Relaxed structures: TiAl

A uniaxial stress strained TiAl along [001]. Positive strain is tensile. The atoms and the rest of the lattice relaxed, so that the only stress is the imposed one.

TiAl (P4/mmm), relaxed in SCAN+rVV10 (VASP):
{"group": "P4/mmm", "cell": {"a": 2.808, "c": 4.051}, "sites": [["Al", "1d", 0.5, 0.5, 0.5], ["Ti", "1a", 0, 0, 0]]}

TiAl (P4/mmm), -1% uniaxial strain along [001], relaxed in r2SCAN (our DFT code):
{"group": "P4/mmm", "cell": {"a": 2.82, "c": 4.021}, "sites": [["Al", "1d", 0.5, 0.5, 0.5], ["Ti", "1a", 0, 0, 0]]}

TiAl (P4/mmm), -1% uniaxial strain along [001], relaxed in PBEsol (our DFT code):
{"group": "P4/mmm", "cell": {"a": 2.805, "c": 3.998}, "sites": [["Al", "1d", 0.5, 0.5, 0.5], ["Ti", "1a", 0, 0, 0]]}

TiAl (P4/mmm), -1% uniaxial strain along [001], relaxed in LDA (GPAW):
{"group": "P4/mmm", "cell": {"a": 2.776, "c": 3.965}, "sites": [["Al", "1d", 0.5, 0.5, 0.5], ["Ti", "1a", 0, 0, 0]]}

TiAl (P4/mmm), -1% uniaxial strain along [001], relaxed in SCAN+rVV10 (VASP):
{"group": "P4/mmm", "cell": {"a": 2.818, "c": 4.01}, "sites": [["Al", "1d", 0.5, 0.5, 0.5], ["Ti", "1a", 0, 0, 0]]}

TiAl (P4/mmm), -1% uniaxial strain along [001], relaxed in HSE06 (our DFT code):
{"group": "P4/mmm", "cell": {"a": 2.81, "c": 4.038}, "sites": [["Al", "1d", 0.5, 0.5, 0.5], ["Ti", "1a", 0, 0, 0]]}

TiAl (P4/mmm), -0.5% uniaxial strain along [001], relaxed in r2SCAN (our DFT code):
{"group": "P4/mmm", "cell": {"a": 2.816, "c": 4.042}, "sites": [["Al", "1d", 0.5, 0.5, 0.5], ["Ti", "1a", 0, 0, 0]]}

TiAl (P4/mmm), -0.5% uniaxial strain along [001], relaxed in PBEsol (our DFT code):
{"group": "P4/mmm", "cell": {"a": 2.8, "c": 4.018}, "sites": [["Al", "1d", 0.5, 0.5, 0.5], ["Ti", "1a", 0, 0, 0]]}

TiAl (P4/mmm), -0.5% uniaxial strain along [001], relaxed in LDA (GPAW):
{"group": "P4/mmm", "cell": {"a": 2.771, "c": 3.985}, "sites": [["Al", "1d", 0.5, 0.5, 0.5], ["Ti", "1a", 0, 0, 0]]}

TiAl (P4/mmm), -0.5% uniaxial strain along [001], relaxed in SCAN+rVV10 (VASP):
{"group": "P4/mmm", "cell": {"a": 2.813, "c": 4.03}, "sites": [["Al", "1d", 0.5, 0.5, 0.5], ["Ti", "1a", 0, 0, 0]]}

TiAl (P4/mmm), -0.5% uniaxial strain along [001], relaxed in HSE06 (our DFT code):
{"group": "P4/mmm", "cell": {"a": 2.806, "c": 4.058}, "sites": [["Al", "1d", 0.5, 0.5, 0.5], ["Ti", "1a", 0, 0, 0]]}

TiAl (P4/mmm), +0.5% uniaxial strain along [001], relaxed in r2SCAN (our DFT code):
{"group": "P4/mmm", "cell": {"a": 2.808, "c": 4.082}, "sites": [["Al", "1d", 0.5, 0.5, 0.5], ["Ti", "1a", 0, 0, 0]]}

TiAl (P4/mmm), +0.5% uniaxial strain along [001], relaxed in PBEsol (our DFT code):
{"group": "P4/mmm", "cell": {"a": 2.791, "c": 4.058}, "sites": [["Al", "1d", 0.5, 0.5, 0.5], ["Ti", "1a", 0, 0, 0]]}

TiAl (P4/mmm), +0.5% uniaxial strain along [001], relaxed in LDA (GPAW):
{"group": "P4/mmm", "cell": {"a": 2.761, "c": 4.025}, "sites": [["Al", "1d", 0.5, 0.5, 0.5], ["Ti", "1a", 0, 0, 0]]}

TiAl (P4/mmm), +0.5% uniaxial strain along [001], relaxed in SCAN+rVV10 (VASP):
{"group": "P4/mmm", "cell": {"a": 2.803, "c": 4.071}, "sites": [["Al", "1d", 0.5, 0.5, 0.5], ["Ti", "1a", 0, 0, 0]]}

TiAl (P4/mmm), +0.5% uniaxial strain along [001], relaxed in HSE06 (our DFT code):
{"group": "P4/mmm", "cell": {"a": 2.8, "c": 4.099}, "sites": [["Al", "1d", 0.5, 0.5, 0.5], ["Ti", "1a", 0, 0, 0]]}

TiAl (P4/mmm), +1% uniaxial strain along [001], relaxed in r2SCAN (our DFT code):
{"group": "P4/mmm", "cell": {"a": 2.803, "c": 4.103}, "sites": [["Al", "1d", 0.5, 0.5, 0.5], ["Ti", "1a", 0, 0, 0]]}

TiAl (P4/mmm), +1% uniaxial strain along [001], relaxed in PBEsol (our DFT code):
{"group": "P4/mmm", "cell": {"a": 2.786, "c": 4.078}, "sites": [["Al", "1d", 0.5, 0.5, 0.5], ["Ti", "1a", 0, 0, 0]]}

TiAl (P4/mmm), +1% uniaxial strain along [001], relaxed in LDA (GPAW):
{"group": "P4/mmm", "cell": {"a": 2.756, "c": 4.045}, "sites": [["Al", "1d", 0.5, 0.5, 0.5], ["Ti", "1a", 0, 0, 0]]}

TiAl (P4/mmm), +1% uniaxial strain along [001], relaxed in SCAN+rVV10 (VASP):
{"group": "P4/mmm", "cell": {"a": 2.798, "c": 4.091}, "sites": [["Al", "1d", 0.5, 0.5, 0.5], ["Ti", "1a", 0, 0, 0]]}

TiAl (P4/mmm), +1% uniaxial strain along [001], relaxed in HSE06 (our DFT code):
{"group": "P4/mmm", "cell": {"a": 2.797, "c": 4.119}, "sites": [["Al", "1d", 0.5, 0.5, 0.5], ["Ti", "1a", 0, 0, 0]]}

TiAl (P4/mmm), +1% uniaxial strain along [001], other dimensions held, relaxed in r2SCAN (our DFT code):
{"group": "P4/mmm", "cell": {"a": 2.812, "c": 4.103}, "sites": [["Al", "1d", 0.5, 0.5, 0.5], ["Ti", "1a", 0, 0, 0]]}

TiAl (P4/mmm), +1% uniaxial strain along [001], other dimensions held, relaxed in PBEsol (our DFT code):
{"group": "P4/mmm", "cell": {"a": 2.795, "c": 4.078}, "sites": [["Al", "1d", 0.5, 0.5, 0.5], ["Ti", "1a", 0, 0, 0]]}

TiAl (P4/mmm), +1% uniaxial strain along [001], other dimensions held, relaxed in LDA (GPAW):
{"group": "P4/mmm", "cell": {"a": 2.766, "c": 4.045}, "sites": [["Al", "1d", 0.5, 0.5, 0.5], ["Ti", "1a", 0, 0, 0]]}

TiAl (P4/mmm), +1% uniaxial strain along [001], other dimensions held, relaxed in SCAN+rVV10 (VASP):
{"group": "P4/mmm", "cell": {"a": 2.808, "c": 4.091}, "sites": [["Al", "1d", 0.5, 0.5, 0.5], ["Ti", "1a", 0, 0, 0]]}

TiAl (P4/mmm), +1% uniaxial strain along [001], other dimensions held, relaxed in HSE06 (our DFT code):
{"group": "P4/mmm", "cell": {"a": 2.803, "c": 4.119}, "sites": [["Al", "1d", 0.5, 0.5, 0.5], ["Ti", "1a", 0, 0, 0]]}
